Relaxed structures: GeSn3Si2N8

One point defect at a time was put into GeSn3Si2N8: Sn vacancy (site 2 of 2); Si-on-Sn antisite (site 2 of 2). The perfect cell has 28 atoms. Its lattice was held, and the atoms relaxed.

A neutral Sn vacancy (site 2 of 2) in GeSn3Si2N8 (C2), 28-atom cell, spin-polarized, relaxed in PBEsol (Quantum ESPRESSO):
27
Lattice="3.7559 -2.7458 -4.9483 -4.1223 3.0136 -4.9463 4.2131 5.763 0" pbc="T T T"
N 1.285 0.555 -8.753
Sn 1.834 4.235 -8.162
Sn 0.914 0.389 -6.693
N -0.882 1.242 -6.25
N 4.785 4.238 -6.115
N -1.276 4.347 -6.124
N 1.806 4.611 -6.104
N 5.233 1.418 -5.938
N 2.403 1.543 -5.851
N 0.627 7.37 -5.916
Si 3.822 0.572 -5.457
Si 1.957 6.258 -5.484
Ge 2.02 3.147 -4.947
Si 5.003 4.031 -4.41
Si -0.981 4.083 -4.437
N 0.375 3.026 -4.043
N 6.465 3.102 -3.978
N -0.602 5.685 -3.957
N 4.163 0.371 -3.771
N 3.479 3.388 -3.79
N 2.22 6.113 -3.779
N 1.085 -0.196 -3.645
Sn -0.273 1.257 -3.201
Sn 2.73 -0.207 -2.474
Sn 3.113 3.3 -1.733
N -0.227 1.661 -1.142
Ge 0.127 0.174 0

A neutral Si-on-Sn antisite (site 2 of 2) in GeSn3Si2N8 (C2), 28-atom cell, relaxed in PBEsol (Quantum ESPRESSO):
28
Lattice="3.7559 -2.7458 -4.9483 -4.1223 3.0136 -4.9463 4.2131 5.763 0" pbc="T T T"
N 1.255 0.646 -8.728
N 3.259 2.784 -8.371
Sn 1.857 4.254 -8.08
Sn 0.862 0.411 -6.694
N -0.939 1.269 -6.222
N 4.79 4.194 -6.204
N 1.752 4.624 -6.053
N -1.253 4.444 -6.039
N 2.357 1.496 -5.797
N 0.553 7.319 -5.806
Si 3.842 0.586 -5.549
Si 1.919 6.256 -5.427
Ge 2 3.12 -4.947
Si 5.012 3.995 -4.467
Si -0.974 4.106 -4.346
N 0.343 2.968 -4.097
N 6.44 3.015 -4.088
N 4.248 0.423 -3.855
N 3.508 3.34 -3.841
N 1.128 -0.242 -3.673
N 2.177 6.105 -3.691
Sn -0.236 1.214 -3.201
Sn 2.797 -0.115 -2.474
Si 0.985 5.674 -2.473
Sn 3.124 3.328 -1.815
N 1.298 4.218 -1.523
N -0.132 1.66 -1.166
Ge 0.142 0.194 0
